Crystal record: Cs2Sb2STe2Se (P1)

This crystal was modelled from Rb2Sb2SSe3 (P1) by replacing 66.7% of the Se by Te in an ordered pattern, then replacing Rb by Cs.

How was it computed?
The geometry is from r2SCAN (our DFT code, 500 eV cutoff). Values from the hybrid HSE06 (our DFT code) and PBEsol (our DFT code) follow a separate relaxation.

Computing times, on virtual CPUs of a shared AMD EPYC server
Method | k-points | One run
r2SCAN (our DFT code) | 4×4×4 | 3 min on 1 CPU
PBEsol (our DFT code) | 4×4×4 | 1.8 min on 1 CPU
r2SCAN+SOC (our DFT code) | 4×4×4 | 4 min on 4 CPUs
DD-RSH-CAM (VASP) | 2×2×2 | not given
HSE06 (our DFT code) | 3×3×3 | 2 min on 2 CPUs
One run is the wall time to compute the 8-atom cell from scratch, at fixed geometry with those k-points, plus any analysis of its bands, orbitals and charges, which differs between methods. One run of DD-RSH-CAM (VASP) leaves out the run for its permittivity. Semilocal runs correct the energies, forces and stresses of HSE06 (our DFT code) for a coarse k-mesh, and a single run's time leaves them out.

Spin-orbit coupling is left out of the properties listed below, though the crystal holds Sb and Te. The formation energy's elemental references include the S8 molecule. The HSE06 k-mesh is coarse, which can put its gap about 0.05 eV off.

What does the calculation predict?
Band gap (eV): r2SCAN gives 1.59, HSE06 gives 2.01, PBEsol gives 1.23
Formation energy (eV/atom): r2SCAN gives −0.732, HSE06 gives −0.681, PBEsol gives −0.585
Volume per atom (Å³): r2SCAN gives 43.44, HSE06 gives 44.63, PBEsol gives 40.62
Bulk modulus (GPa): PBEsol gives 10
Harmonic-mean electron mass (m_e): r2SCAN gives 0.756, HSE06 gives 0.687, PBEsol gives 0.791

In r2SCAN the gap is indirect; the valence edge is mainly Te p; the conduction edge is mainly Sb p and Te p. MS-B86bl in the program VASP has no result, as it relaxes the crystal to another structure.

What is known of its stability?
At 0 K, r2SCAN finds a vibration that is very soft or unstable.

Where are the atoms?
The crystal is triclinic (P1). Its primitive cell in fractional coordinates:
a, b, c = 7.057, 7.364, 7.353 Å; α, β, γ = 105.05°, 99.03°, 104.29°
S 0.5301 0.1093 0.0644
Te 0.3401 0.1726 0.5421
Te 0.7879 0.644 0.4099
Se 0.91 0.4568 0.8701
Cs 0.9983 0.0205 0.0174
Cs 0.3364 0.6953 0.6404
Sb 0.5792 0.4111 0.9849
Sb 0.7196 0.2736 0.4688